BaCuAs2 (Cmcm)

This crystal was built from BaPdSb2 (Cmcm) by replacing Sb by As, then replacing Pd by Cu.

Structure relaxed by r2SCAN in our DFT code. Relaxed separately: the hybrid HSE06 (our DFT code), PBEsol (our DFT code) and the machine-learned potential SevenNet-l3i5.

Computing times, on virtual CPUs of a shared AMD EPYC server
Method | k-points | One run
r2SCAN (our DFT code) | 9×9×9 | 2.5 min on 1 CPU
PBEsol (our DFT code) | 9×9×9 | 98 s on 1 CPU
MVS (VASP) | 9×9×9 | not given
r2SCAN (our DFT code, second run) | 9×9×9 | 2.6 min on 2 CPUs
HSE06 (our DFT code) | 7×7×7 | 56 s on 8 CPUs
SevenNet-l3i5 | n/a | under 1 s on 1 CPU
One run is the wall time to compute the 8-atom cell from scratch, at fixed geometry with those k-points, plus any analysis of its bands, orbitals and charges, which differs between methods.

HSE06 tends to make a metal's bands too wide and its moments too large, so a GGA is often nearer to measurement. The density of states is a broadened average over interpolated bands, and can be 20% or more from the value at the Fermi level itself.

data_BaCuAs2
_symmetry_space_group_name_H-M 'Cmcm'
_symmetry_Int_Tables_number 63
_cell_length_a 4.711
_cell_length_b 17.049
_cell_length_c 4.552
_cell_angle_alpha 90
_cell_angle_beta 90
_cell_angle_gamma 90
loop_
_atom_site_label
_atom_site_fract_x
_atom_site_fract_y
_atom_site_fract_z
Cu1 0 0.3129 0.25
As1 0 0.463 0.25
As2 0 0.25 0.75
Ba1 0 0.105 0.25

At 0 K, r2SCAN finds no imaginary vibration at the zone centre, though SevenNet-l3i5 finds a vibration that is very soft or unstable.

Property | Method and value
Formation energy (eV/atom) | r2SCAN gives −0.749, HSE06 gives −0.723, PBEsol gives −0.672, SevenNet-l3i5 gives −0.628
Volume per atom (Å³) | r2SCAN gives 22.85, HSE06 gives 22.87, PBEsol gives 21.93, SevenNet-l3i5 gives 23.59
Bulk modulus (GPa) | PBEsol gives 68
Density of states at E_F (states/eV per atom) | r2SCAN gives 0.31, HSE06 gives 0.20, PBEsol gives 0.33
Highest phonon at Γ (cm⁻¹) | r2SCAN gives 193, HSE06 gives 193, PBEsol gives 201, SevenNet-l3i5 gives 169

It has no band gap in r2SCAN, and the states at the Fermi level are mainly As p. It has none in HSE06 either.